Computed properties of CsNa2VSe4 (I-42m)

This crystal was modelled from KNa2VSe4 (I-42m) by replacing K by Cs.

Structure relaxed by HSE06 in the program VASP. Relaxed separately: r2SCAN (VASP) and the machine-learned potential PET-OMat-S+D3(BJ).

Computing times, on virtual CPUs of a shared Intel Xeon server
Method | k-points | One run
HSE06 (VASP) | 3×3×3 | not given
r2SCAN (VASP) | 5×5×5 | not given
rSCAN (GPAW) | 5×5×5 | 4.9 min on 2 CPUs
N12-SX (VASP) | 3×3×3 | not given
PET-OMat-S+D3(BJ) | n/a | under 1 s on 1 CPU
One run is the wall time to compute the 8-atom cell from scratch, at fixed geometry with those k-points, plus any analysis of its bands, orbitals and charges, which differs between methods. Semilocal runs correct the energies, forces and stresses of HSE06 (VASP) for a coarse k-mesh, and a single run's time leaves them out.

The HSE06 k-mesh is coarse, which can put its gap about 0.05 eV off.

The crystal is tetragonal (I-42m). Its primitive cell in JSON:
{"lattice_angstrom": [[-3.7499, 3.7499, 4.5868], [3.7499, -3.7499, 4.5868], [3.7499, 3.7499, -4.5868]], "species": ["Na", "Na", "Cs", "V", "Se", "Se", "Se", "Se"], "fractional": [[0.75, 0.25, 0.5], [0.25, 0.75, 0.5], [0.0, 0.0, 0.0], [0.5, 0.5, 0.0], [0.533, 0.533, 0.35], [0.467, 0.817, 0.0], [0.183, 0.183, 0.65], [0.817, 0.467, 0.0]]}

Property | Method and value
Band gap (eV) | HSE06 gives 2.03, r2SCAN gives 1.31
Formation energy (eV/atom) | HSE06 gives −1.079, r2SCAN gives −1.153, PET-OMat-S+D3(BJ) gives −0.922
Volume per atom (Å³) | HSE06 gives 32.25, r2SCAN gives 31.91, PET-OMat-S+D3(BJ) gives 30.71
Bulk modulus (GPa) | PET-OMat-S+D3(BJ) gives 22
Harmonic-mean electron mass (m_e) | HSE06 gives 1.036, r2SCAN gives 1.094
Harmonic-mean hole mass (m_e) | HSE06 gives 1.14, r2SCAN gives 1.18

In HSE06 the gap is direct. SOGGA11 in the program VASP has no result, as it relaxes the parent to another structure.

At 0 K, PET-OMat-S+D3(BJ) finds it unstable, with imaginary vibration in a supercell of 64 atoms (down to 44i cm⁻¹).